Crystal record: Be4S3O (Amm2)

This crystal was derived from BeO (P42/mnm) by replacing 75% of the O by S in an ordered pattern.

Method
HSE06: hybrid DFT (our DFT code), gave the structure
r2SCAN: meta-GGA DFT (our DFT code), relaxed for itself
MACE-MPA-0: machine-learned potential, relaxed for itself
r2SCAN+rVV10: meta-GGA DFT (our DFT code), relaxed for itself

Computing times, on virtual CPUs of a shared AMD EPYC server
Method | k-points | One run
HSE06 (our DFT code) | 6×6×10 | 85 s on 2 CPUs
r2SCAN (our DFT code) | 6×6×10 | 40 s on 1 CPU
r2SCAN+rVV10 (our DFT code) | 6×6×10 | 24 s on 1 CPU
M08-HX (VASP) | 3×3×6 | not given
HSE06+BSE (VASP) | 6×6×10 | not given
MACE-MPA-0 | n/a | under 1 s on 1 CPU
One run is the wall time to compute the 8-atom cell from scratch, at fixed geometry with those k-points, plus any analysis of its bands, orbitals and charges, which differs between methods. The time of a method with +BSE in its name includes its semilocal bands and screening, but not the run whose gap it borrows.

A machine-learned potential finds that this structure, once disturbed, distorts and gains at least 27 meV per atom.

Structure
The crystal is orthorhombic (Amm2). Its primitive cell in extended XYZ format, in Å:
8
Lattice="5.5845 0.1453 0 0.1453 5.5845 0 0 0 3.2708" pbc="T T T"
Be 0.71 1.016 0
Be 4.714 5.02 0
Be 1.97 3.76 1.635
Be 3.99 1.74 1.635
S 1.162 4.568 0
S 4.018 3.96 1.635
S 1.77 1.711 1.635
O 4.585 1.144 0

Stability
At 0 K, HSE06 finds it unstable, with imaginary vibration at the zone centre (down to 202i cm⁻¹), though PBEsol in the program VASP finds no imaginary vibration at the zone centre.

Properties
Property | HSE06 | r2SCAN | MACE-MPA-0 | r2SCAN+rVV10
Band gap (eV) | 3.43 | 2.91 | n/a | 2.86
Volume per atom (Å³) | 12.74 | 12.85 | 12.94 | 12.77
Harmonic-mean electron mass (m_e) | n/a | 0.538 | n/a | 0.536
Harmonic-mean hole mass (m_e) | n/a | 0.55 | n/a | 0.55

In HSE06 the gap is direct. M08-HX typically makes a semiconductor's gap 2.1 eV too wide. The hybrid M08-HX in the program VASP disagrees on the band gap, giving 5.89 eV. Excitons were added by the Bethe-Salpeter equation (HSE06+BSE, in VASP), on r2SCAN bands moved rigidly to the gap of HSE06. The equation's k-mesh and limited bands can put its refractive index 5% off, or 10% near the absorption edge. HSE06's gap is often 1 to 3 eV too narrow in a wide-gap crystal, and about 1 eV in a thin film, which puts the excitons too low by as much, and an index up to 15% too high. In HSE06+BSE, the mean refractive index at 589 nm is 2.32.